Relaxed structures: TaWMo

Films of TaWMo with (100) faces were cut to different thicknesses. Each has the bulk's composition, and bare surfaces. Indices refer to the conventional cell of the ordered crystal (Fmm2). The in-plane lattice was held at the bulk's, and all atoms relaxed.

TaWMo (Fmm2), relaxed in LDA (VASP):
{"group": "Fmm2", "cell": {"a": 3.162, "b": 4.51, "c": 13.359}, "sites": [["Mo", "4a", 0, 0, 0.0022], ["Ta", "4a", 0, 0, 0.3338], ["W", "4a", 0, 0, 0.664]]}

The (100) surface of TaWMo (Fmm2), 4.7 Å film, relaxed in LDA (VASP):
9
Lattice="4.5096 0 0 -2.2548 6.6793 0 0 0 16.162" pbc="T T F"
Ta 0 2.222 6.591
Mo 0 6.342 6.613
W 2.255 4.776 6.682
Mo 0 0.138 8.081
Ta 2.255 2.225 8.081
W 0 4.354 8.081
W 2.255 4.776 9.48
Mo 0 6.342 9.549
Ta 0 2.222 9.571

The (100) surface of TaWMo (Fmm2), 6.3 Å film, relaxed in LDA (VASP):
12
Lattice="4.5096 0 0 -2.2548 6.6793 0 0 0 17.743" pbc="T T F"
Ta 0 2.41 6.49
W 2.255 4.335 6.688
Mo 0 6.646 6.685
Mo 2.255 6.647 7.953
Ta 2.255 2.158 8.082
W 0 4.521 8.059
Ta 0 2.158 9.661
W 2.255 4.521 9.684
Mo 0 6.647 9.79
W 0 4.335 11.055
Mo 2.255 6.646 11.058
Ta 2.255 2.41 11.253

The (100) surface of TaWMo (Fmm2), 7.9 Å film, relaxed in LDA (VASP):
15
Lattice="4.5096 0 0 -2.2548 6.6793 0 0 0 19.3239" pbc="T T F"
Ta 0 2.462 6.506
W 2.255 4.319 6.662
Mo 0 6.598 6.674
Mo 2.255 6.67 8.005
Ta 2.255 2.174 8.054
W 0 4.511 8.101
Ta 0 2.192 9.662
W 2.255 4.489 9.662
Mo 0 6.647 9.662
W 0 4.511 11.223
Ta 2.255 2.174 11.27
Mo 2.255 6.67 11.319
W 2.255 4.319 12.662
Mo 0 6.598 12.65
Ta 0 2.462 12.818
